Relaxed structures: AgAuSSe

In AgAuSSe, every Au atom was replaced by Al or Sb. Each began in the structure of AgAuSSe, and the atoms and the lattice relaxed within its symmetry.

AgAuSSe (R3m), relaxed in r2SCAN (VASP):
{"group": "R3m", "cell": {"a": 4.045, "c": 20.222}, "sites": [["Ag", "3a", 0, 0, 0.0049], ["Au", "3a", 0, 0, 0.4925], ["S", "3a", 0, 0, 0.376], ["Se", "3a", 0, 0, 0.8765]]}

AgAlSSe (R3m), relaxed in r2SCAN (VASP):
{"group": "R3m", "cell": {"a": 4.024, "c": 20.047}, "sites": [["Ag", "3a", 0, 0, 0.9927], ["Al", "3a", 0, 0, 0.5113], ["S", "3a", 0, 0, 0.6178], ["Se", "3a", 0, 0, 0.1282]]}

AgAlSSe (R3m), relaxed in LDA (VASP):
{"group": "R3m", "cell": {"a": 4.004, "c": 19.266}, "sites": [["Ag", "3a", 0, 0, 0.9892], ["Al", "3a", 0, 0, 0.5113], ["S", "3a", 0, 0, 0.6227], ["Se", "3a", 0, 0, 0.1268]]}

AgSbSSe (R3m), unstable to distortion according to a learned potential, relaxed in LDA (VASP):
{"group": "R3m", "cell": {"a": 4.594, "c": 17.106}, "sites": [["Ag", "3a", 0, 0, 0.0166], ["S", "3a", 0, 0, 0.3652], ["Sb", "3a", 0, 0, 0.5059], ["Se", "3a", 0, 0, 0.8623]]}

AgSbSSe (R3m), held on the lattice of AgAuSSe, relaxed in r2SCAN (VASP):
{"group": "R3m", "cell": {"a": 4.045, "c": 20.219}, "sites": [["Ag", "3a", 0, 0, 0.9612], ["S", "3a", 0, 0, 0.6559], ["Sb", "3a", 0, 0, 0.5211], ["Se", "3a", 0, 0, 0.1118]]}

AgSbSSe (R3m), held on the lattice of AgAuSSe, relaxed in LDA (VASP):
{"group": "R3m", "cell": {"a": 3.981, "c": 19.764}, "sites": [["Ag", "3a", 0, 0, 0.9561], ["S", "3a", 0, 0, 0.6635], ["Sb", "3a", 0, 0, 0.5225], ["Se", "3a", 0, 0, 0.1079]]}
